Relaxed structures: TiMo2Se2Te4

One point defect at a time was put into TiMo2Se2Te4: Ti vacancy; Mo vacancy (site 2 of 2); Te vacancy (site 1 of 4). The perfect cell has 36 atoms. Its lattice was held, and the atoms relaxed.

TiMo2Se2Te4 (P3m1), relaxed in rVV10:
{"group": "P3m1", "cell": {"a": 3.576, "c": 21.045}, "sites": [["Mo", "1a", 0, 0, 0.6545], ["Mo", "1b", "1/3", "2/3", 0.3166], ["Se", "1b", "1/3", "2/3", 0.0749], ["Se", "1b", "1/3", "2/3", 0.9216], ["Te", "1a", 0, 0, 0.2294], ["Te", "1a", 0, 0, 0.4036], ["Te", "1b", "1/3", "2/3", 0.5674], ["Te", "1b", "1/3", "2/3", 0.7416], ["Ti", "1a", 0, 0, 0.9977]]}

A neutral Mo vacancy (site 2 of 2) in TiMo2Se2Te4 (P3m1), 36-atom cell, spin-polarized, relaxed in r2SCAN+rVV10:
{"group": "P3m1", "cell": {"a": 7.046, "c": 21.146}, "sites": [["Mo", "1b", "1/3", "2/3", 0.3473], ["Mo", "3d", 0.0134, 0.5067, 0.6842], ["Mo", "3d", 0.3332, 0.1666, 0.3474], ["Se", "1a", 0, 0, 0.075], ["Se", "1a", 0, 0, 0.9247], ["Se", "3d", 0.0003, 0.5002, 0.0747], ["Se", "3d", 0.5001, 0.0003, 0.9242], ["Te", "1a", 0, 0, 0.262], ["Te", "1a", 0, 0, 0.4325], ["Te", "1b", "1/3", "2/3", 0.5961], ["Te", "1b", "1/3", "2/3", 0.7725], ["Te", "3d", 0.3251, 0.1625, 0.7666], ["Te", "3d", 0.3287, 0.1643, 0.6008], ["Te", "3d", 0.5, 0, 0.4325], ["Te", "3d", 0.5, 0.0001, 0.262], ["Ti", "1b", "1/3", "2/3", 0.9998], ["Ti", "3d", 0.3335, 0.1667, 0]]}

A neutral Mo vacancy (site 2 of 2) in TiMo2Se2Te4 (P3m1), 36-atom cell, spin-polarized, relaxed in rVV10:
{"group": "P3m1", "cell": {"a": 7.151, "c": 21.045}, "sites": [["Mo", "1b", "1/3", "2/3", 0.3449], ["Mo", "3d", 0.0124, 0.5062, 0.6855], ["Mo", "3d", 0.3331, 0.1666, 0.3451], ["Se", "1a", 0, 0, 0.0778], ["Se", "1a", 0, 0, 0.9247], ["Se", "3d", 0.0002, 0.5001, 0.0774], ["Se", "3d", 0.5002, 0.0005, 0.9241], ["Te", "1a", 0, 0, 0.2579], ["Te", "1a", 0, 0, 0.4323], ["Te", "1b", "1/3", "2/3", 0.5956], ["Te", "1b", "1/3", "2/3", 0.7756], ["Te", "3d", 0.0003, 0.5001, 0.4321], ["Te", "3d", 0.3239, 0.162, 0.7691], ["Te", "3d", 0.3316, 0.1658, 0.5993], ["Te", "3d", 0.5001, 0.0003, 0.2579], ["Ti", "1b", "1/3", "2/3", 0.002], ["Ti", "3d", 0.3333, 0.1666, 0.0015]]}

A neutral Te vacancy (site 1 of 4) in TiMo2Se2Te4 (P3m1), 36-atom cell, spin-polarized, relaxed in r2SCAN+rVV10:
{"group": "P3m1", "cell": {"a": 7.046, "c": 21.146}, "sites": [["Mo", "1a", 0, 0, 0.3482], ["Mo", "1c", "2/3", "1/3", 0.6827], ["Mo", "3d", 0.0001, 0.5001, 0.3485], ["Mo", "3d", 0.1582, 0.3165, 0.6824], ["Se", "1c", "2/3", "1/3", 0.0751], ["Se", "1c", "2/3", "1/3", 0.9244], ["Se", "3d", 0.1667, 0.3333, 0.9248], ["Se", "3d", 0.1668, 0.3336, 0.0753], ["Te", "1a", 0, 0, 0.7707], ["Te", "1c", "2/3", "1/3", 0.2633], ["Te", "1c", "2/3", "1/3", 0.4336], ["Te", "3d", 0.0073, 0.5036, 0.7661], ["Te", "3d", 0.1663, 0.3326, 0.4335], ["Te", "3d", 0.1669, 0.3337, 0.2631], ["Te", "3d", 0.5003, 0.0005, 0.5979], ["Ti", "1a", 0, 0, 0.0007], ["Ti", "3d", 0.5001, 0.0002, 0.0002]]}

A neutral Te vacancy (site 1 of 4) in TiMo2Se2Te4 (P3m1), 36-atom cell, spin-polarized, relaxed in rVV10:
{"group": "P3m1", "cell": {"a": 7.151, "c": 21.045}, "sites": [["Mo", "1a", 0, 0, 0.3458], ["Mo", "1c", "2/3", "1/3", 0.6837], ["Mo", "3d", 0.0002, 0.5001, 0.3462], ["Mo", "3d", 0.1574, 0.3149, 0.6833], ["Se", "1c", "2/3", "1/3", 0.0771], ["Se", "1c", "2/3", "1/3", 0.9235], ["Se", "3d", 0.1662, 0.3325, 0.9248], ["Se", "3d", 0.1673, 0.3346, 0.078], ["Te", "1a", 0, 0, 0.7742], ["Te", "1c", "2/3", "1/3", 0.259], ["Te", "1c", "2/3", "1/3", 0.4332], ["Te", "3d", 0.0069, 0.5034, 0.7687], ["Te", "3d", 0.1662, 0.3325, 0.4332], ["Te", "3d", 0.1668, 0.3337, 0.2589], ["Te", "3d", 0.5001, 0.0001, 0.597], ["Ti", "1a", 0, 0, 0.0045], ["Ti", "3d", 0.5, 0.0001, 0.0009]]}
